Relaxed structures: MgZn4O5

One point defect at a time was put into MgZn4O5: Zn vacancy; Mg-on-Zn antisite; O interstitial. The perfect cell has 30 atoms. Its lattice was held, and the atoms relaxed.

A neutral Zn vacancy in MgZn4O5 (I-4), 30-atom cell, spin-polarized, relaxed in PBEsol (VASP):
29
Lattice="0 7.2075 0 7.2075 0 0 -3.6037 -3.6037 -6.8392" pbc="T T T"
Zn 2.893 -1.45 -6.805
Mg -0.008 -0.011 -6.814
Zn -2.886 1.433 -6.82
O -2.937 -2.328 -5.842
O -1.379 0.895 -5.803
O 1.439 -0.729 -5.696
O 2.859 2.151 -5.705
O 0.026 3.627 -5.71
Zn 2.165 0.711 -4.562
Zn -0.73 2.177 -4.565
Mg 3.617 3.594 -4.563
Zn 0.725 -2.159 -4.534
O 0.71 1.474 -3.425
O 5.045 2.883 -3.405
O 2.189 4.305 -3.413
O -0.565 -1.515 -3.302
O 3.449 0.055 -3.308
Mg -0.014 0.032 -2.289
Zn 4.311 1.429 -2.298
Zn 1.436 2.892 -2.271
Zn 5.773 4.34 -2.301
Zn 2.895 5.754 -2.274
O 5.744 0.735 -1.151
O 2.882 2.174 -1.136
O -0.011 3.596 -1.123
O 4.329 5.022 -1.141
O 1.437 6.481 -1.148
Zn 2.173 0.725 -0.011
Zn 5.047 6.483 -0.027

A neutral Mg-on-Zn antisite in MgZn4O5 (I-4), 30-atom cell, relaxed in PBEsol (VASP):
30
Lattice="0 7.2075 0 7.2075 0 0 -3.6037 -3.6037 -6.8392" pbc="T T T"
Zn 2.884 -1.449 -6.829
Zn -2.873 1.436 -6.83
O -2.885 -2.167 -5.684
O 1.433 -0.721 -5.703
O -1.43 0.708 -5.7
O 2.881 2.16 -5.702
O 0.002 3.606 -5.697
Mg -2.17 -0.717 -4.567
Zn 2.157 0.719 -4.561
Zn -0.722 2.16 -4.559
Mg 3.598 3.593 -4.566
Zn 0.718 -2.159 -4.543
O -0.729 -1.421 -3.423
O 3.606 0.002 -3.424
O 0.716 1.434 -3.414
O 5.037 2.883 -3.425
O 2.171 4.324 -3.422
Mg 0.007 -0.005 -2.272
Zn 4.317 1.441 -2.271
Zn 1.44 2.883 -2.287
Zn 5.778 4.327 -2.295
Zn 2.884 5.775 -2.275
O 5.773 0.72 -1.146
O 2.882 2.172 -1.132
O 0 3.601 -1.138
O 4.33 5.043 -1.147
O 1.439 6.486 -1.137
Zn 2.157 0.723 0
Mg 3.612 3.614 -0.009
Zn 5.043 6.488 -0.01

A neutral O interstitial in MgZn4O5 (I-4), 30-atom cell, relaxed in PBEsol (VASP):
31
Lattice="0 7.2075 0 7.2075 0 0 -3.6037 -3.6037 -6.8392" pbc="T T T"
Zn -1.508 -2.909 -6.83
Zn 2.91 -1.389 -6.784
Zn -2.87 1.448 -6.809
Zn 1.552 3.104 -6.672
O 1.425 -0.74 -5.675
O -1.407 0.698 -5.721
O -0.052 3.602 -5.702
O -2.892 -2.166 -5.645
O 2.975 2.239 -5.619
Zn 0.633 -2.143 -4.575
Zn -2.179 -0.694 -4.567
Zn 2.139 0.77 -4.634
Zn -0.693 2.119 -4.578
Mg 3.654 3.652 -4.433
O 3.585 0.063 -3.464
O 2.062 4.308 -3.489
O -0.76 -1.408 -3.399
O 0.732 1.421 -3.422
O 5.121 2.843 -3.412
Zn 2.605 -1.276 -2.471
Mg -0.079 0.05 -2.28
Zn 4.315 1.455 -2.272
Zn 1.512 2.848 -2.293
Zn 5.966 4.24 -2.336
O 3.808 4.657 -1.682
O 5.766 0.808 -1.119
O 2.876 2.075 -1.114
O 0.125 3.563 -1.106
O 1.324 6.519 -1.147
O 4.924 4.976 -0.711
Mg 3.605 3.548 -0.023
